Relaxed structures: CoGa2O4

In CoGa2O4, every Ga atom was replaced by Al, Cr or Fe. Each began in the structure of CoGa2O4, and the atoms and the lattice relaxed within its symmetry.

CoAl2O4 (Fd-3m), spin-polarized, relaxed in PBE (VASP):
{"group": "Fd-3m", "origin": 2, "cell": {"a": 8.166}, "sites": [["Al", "16d", 0, 0, 0.5], ["Co", "8a", 0.125, 0.125, 0.125], ["O", "32e", 0.0143, 0.0143, 0.7357]]}

CoCr2O4 (F-43m), spin-polarized, relaxed in PBE (VASP):
{"group": "F-43m", "cell": {"a": 8.38}, "sites": [["Co", "4b", 0, 0, 0.5], ["Co", "4c", 0.25, 0.25, 0.25], ["Cr", "16e", 0.1255, 0.1255, 0.8745], ["O", "16e", 0.1138, 0.1138, 0.1138], ["O", "16e", 0.1364, 0.1364, 0.6364]]}

CoFe2O4 (F-43m), spin-polarized, relaxed in PBE (VASP):
{"group": "F-43m", "cell": {"a": 8.378}, "sites": [["Co", "4b", 0, 0, 0.5], ["Co", "4c", 0.25, 0.25, 0.25], ["Fe", "16e", 0.1241, 0.1241, 0.8759], ["O", "16e", 0.119, 0.119, 0.119], ["O", "16e", 0.1307, 0.1307, 0.6307]]}

CoCr2O4 (F-43m), held on the lattice of CoGa2O4, spin-polarized, relaxed in PBE (VASP):
{"group": "F-43m", "cell": {"a": 8.448}, "sites": [["Co", "4b", 0, 0, 0.5], ["Co", "4c", 0.25, 0.25, 0.25], ["Cr", "16e", 0.1255, 0.1255, 0.8745], ["O", "16e", 0.1134, 0.1134, 0.1134], ["O", "16e", 0.1369, 0.1369, 0.6369]]}
